Na3CdF6 (R3)

This crystal was built from Na3HgF6 (R3) by replacing Hg by Cd.

How was it computed?
Structure relaxed by r2SCAN in our DFT code. Relaxed separately: the hybrid HSE06 (our DFT code) and PBEsol (our DFT code).

Computing times, on virtual CPUs of a shared AMD EPYC server
Method | k-points | One run
r2SCAN (our DFT code) | 7×7×7 | 75 s on 1 CPU
PBEsol (our DFT code) | 7×7×7 | 56 s on 1 CPU
r2SCAN+SOC (our DFT code) | 7×7×7 | 65 s on 2 CPUs
HSE06 (our DFT code) | 7×7×7 | 60 s on 6 CPUs
One run is the wall time to compute the 10-atom cell from scratch, at fixed geometry with those k-points, plus any analysis of its bands, orbitals and charges, which differs between methods.

HSE06 tends to make a metal's bands too wide and its moments too large, so a GGA is often nearer to measurement. The density of states is a broadened average over interpolated bands, and can be 20% or more from the value at the Fermi level itself. A review of the runs doubts the density of states, as the average over energy may be far from the value at the Fermi level itself, and can even change the other way.

Where are the atoms?
The crystal is trigonal (R3). Its primitive cell in POSCAR format:
Na3CdF6
1.0
2.8492 1.645 4.9725
-2.8492 1.645 4.9725
0 -3.29 4.9725
F Na Cd
6 3 1
Direct
0.5747 0.9258 0.1841
0.9258 0.1841 0.5747
0.1841 0.5747 0.9258
0.4009 0.0985 0.6748
0.0985 0.6748 0.4009
0.6748 0.4009 0.0985
0.001 0.001 0.001
0.7914 0.7914 0.7914
0.5065 0.5065 0.5065
0.298 0.298 0.298

What does the calculation predict?
Property | Method and value
Formation energy (eV/atom) | r2SCAN gives −2.470, HSE06 gives −2.260, PBEsol gives −2.253
Volume per atom (Å³) | r2SCAN gives 13.98, HSE06 gives 14.41, PBEsol gives 14.24
Bulk modulus (GPa) | PBEsol gives 41
Density of states at E_F (states/eV per atom) | r2SCAN gives 1.03, HSE06 gives 0.94, PBEsol gives 1.04
Shear modulus (GPa) | PBEsol gives 15
Debye temperature from elasticity (K) | PBEsol gives 288

It has no band gap in r2SCAN, and the states at the Fermi level are mainly F p. It has none in HSE06 either. Local-orbital PBEsol in the program CP2K has no result, as its relaxation didn't settle in 14 steps.

What is known of its stability?
At 0 K, r2SCAN finds no imaginary vibration at the zone centre, though HSE06 finds it unstable, with imaginary vibration at the zone centre (down to 127i cm⁻¹).